Relaxed structures: TiO2

Shear strain was applied to TiO2 between [010] and [001]. The strain is the decrease of the right angle between them, in hundredths of a radian. Only the atoms relaxed in the strained cells.

TiO2 (Pbca), +2.25% shear strain between [010] and [001], relaxed in r2SCAN (VASP):
{"group": "P2_1/c", "cell": {"a": 5.46, "b": 5.149, "c": 9.196, "beta": 91.29}, "sites": [["O", "4e", 0.1103, 0.0351, 0.73], ["O", "4e", 0.1487, 0.6824, 0.5103], ["O", "4e", 0.3501, 0.1827, 0.5103], ["O", "4e", 0.39, 0.5354, 0.7306], ["Ti", "4e", 0.0976, 0.1372, 0.1322], ["Ti", "4e", 0.4038, 0.6388, 0.1258]]}

TiO2 (Pbca), +2.25% shear strain between [010] and [001], relaxed in PBEsol (Quantum ESPRESSO):
{"group": "P2_1/c", "cell": {"a": 5.445, "b": 5.118, "c": 9.174, "beta": 91.29}, "sites": [["O", "4e", 0.1096, 0.0356, 0.73], ["O", "4e", 0.1475, 0.6845, 0.5104], ["O", "4e", 0.351, 0.1845, 0.5103], ["O", "4e", 0.391, 0.5356, 0.7303], ["Ti", "4e", 0.0959, 0.1364, 0.1324], ["Ti", "4e", 0.4057, 0.6389, 0.1255]]}

TiO2 (Pbca), +4.5% shear strain between [010] and [001], relaxed in r2SCAN (VASP):
{"group": "P2_1/c", "cell": {"a": 5.461, "b": 5.149, "c": 9.198, "beta": 92.58}, "sites": [["O", "4e", 0.1101, 0.0354, 0.7298], ["O", "4e", 0.1477, 0.6823, 0.5104], ["O", "4e", 0.3498, 0.1828, 0.5102], ["O", "4e", 0.3906, 0.5358, 0.7309], ["Ti", "4e", 0.0975, 0.1355, 0.1355], ["Ti", "4e", 0.405, 0.6391, 0.1227]]}

TiO2 (Pbca), +4.5% shear strain between [010] and [001], relaxed in PBEsol (Quantum ESPRESSO):
{"group": "P2_1/c", "cell": {"a": 5.446, "b": 5.118, "c": 9.176, "beta": 92.58}, "sites": [["O", "4e", 0.1095, 0.0361, 0.7299], ["O", "4e", 0.1462, 0.6844, 0.5107], ["O", "4e", 0.3507, 0.1845, 0.5102], ["O", "4e", 0.3918, 0.5359, 0.7305], ["Ti", "4e", 0.0961, 0.1343, 0.1359], ["Ti", "4e", 0.4069, 0.6394, 0.1223]]}

TiO2 (Pbca), +6.75% shear strain between [010] and [001], relaxed in r2SCAN (VASP):
{"group": "P2_1/c", "cell": {"a": 5.463, "b": 5.149, "c": 9.201, "beta": 93.87}, "sites": [["O", "4e", 0.1099, 0.0364, 0.7298], ["O", "4e", 0.1461, 0.6825, 0.5107], ["O", "4e", 0.3498, 0.1829, 0.5099], ["O", "4e", 0.3915, 0.5366, 0.7311], ["Ti", "4e", 0.0968, 0.1331, 0.1388], ["Ti", "4e", 0.4066, 0.639, 0.1199]]}

TiO2 (Pbca), +6.75% shear strain between [010] and [001], relaxed in PBEsol (Quantum ESPRESSO):
{"group": "P2_1/c", "cell": {"a": 5.448, "b": 5.118, "c": 9.179, "beta": 93.87}, "sites": [["O", "4e", 0.1094, 0.0371, 0.73], ["O", "4e", 0.1443, 0.6847, 0.5111], ["O", "4e", 0.3507, 0.1844, 0.5099], ["O", "4e", 0.3929, 0.5364, 0.7306], ["Ti", "4e", 0.0957, 0.1316, 0.1393], ["Ti", "4e", 0.4083, 0.6395, 0.1195]]}
